Trigonal Sr3Bi2S4Te2 from first principles

The starting structure is a calculated one, made by putting other elements into a structure from the Materials Project or the Crystallography Open Database and relaxing it with the learned potential PET-OMat.

We optimised the atoms and lattice with plane-wave r2SCAN+D3(BJ) in our DFT code, keeping the symmetry. For comparison we relaxed it with the hybrid HSE06+D3(BJ) (our DFT code) and rVV10 (our DFT code).

Computing times, on virtual CPUs of a shared AMD EPYC server
Method | k-points | One run
r2SCAN+D3(BJ) (our DFT code) | 7×7×7 | 2.2 min on 1 CPU
rVV10 (our DFT code) | 7×7×7 | 78 s on 1 CPU
HLE17 (VASP) | 7×7×7 | not given
r2SCAN+D4 (our DFT code) | 7×7×7 | 63 s on 1 CPU
DD-RSH-CAM+SOC (our DFT code) | 4×4×4 | 2.9 min on 12 CPUs
HSE06+D3(BJ) (our DFT code) | 4×4×4 | 36 s on 4 CPUs
One run is the wall time to compute the 11-atom cell from scratch, at fixed geometry with those k-points, plus any analysis of its bands, orbitals and charges, which differs between methods. One run of DD-RSH-CAM+SOC (our DFT code) leaves out the run for its permittivity. Semilocal runs correct the energies, forces and stresses of HSE06+D3(BJ) (our DFT code) for a coarse k-mesh, and a single run's time leaves them out.

Spin-orbit coupling is left out of the properties listed below, though the crystal holds Bi and Te. The formation energy's elemental references include the S8 molecule. HSE06+D3(BJ) (our DFT code): In tests on layered crystals, this functional made a layer's own lattice about 1% too small, and put the layers about 3% too close. The HSE06+D3(BJ) k-mesh is coarse, which can put its gap about 0.05 eV off.

Property | r2SCAN+D3(BJ) | HSE06+D3(BJ) | rVV10
Band gap (eV) | 1.35 | 1.35 | 0.95
Formation energy (eV/atom) | −1.556 | −1.547 | −1.429
Volume per atom (Å³) | 29.41 | 27.85 | 30.14
Bulk modulus (GPa) | 38 | 49 | 40
Harmonic-mean electron mass (m_e) | 0.222 | 0.204 | 0.186
Harmonic-mean hole mass (m_e) | 0.88 | 0.63 | 0.73

In r2SCAN+D3(BJ) the gap is direct; the conduction edge is mainly Bi p.

At 0 K, rVV10 finds no imaginary vibration at the zone centre.

data_Sr3Bi2S4Te2
_symmetry_space_group_name_H-M 'R-3m'
_symmetry_Int_Tables_number 166
_cell_length_a 4.258
_cell_length_b 4.258
_cell_length_c 61.827
_cell_angle_alpha 90
_cell_angle_beta 90
_cell_angle_gamma 120
loop_
_atom_site_label
_atom_site_fract_x
_atom_site_fract_y
_atom_site_fract_z
S1 0 0 0.0834
S2 0 0 0.3613
Sr1 0 0 0
Sr2 0 0 0.2773
Te1 0 0 0.1924
Bi1 0 0 0.4457

Sr has 6 S at 2.99 to 3.01 Å; Bi has 3 S at 3.04 and 3 Te at 3.03 Å.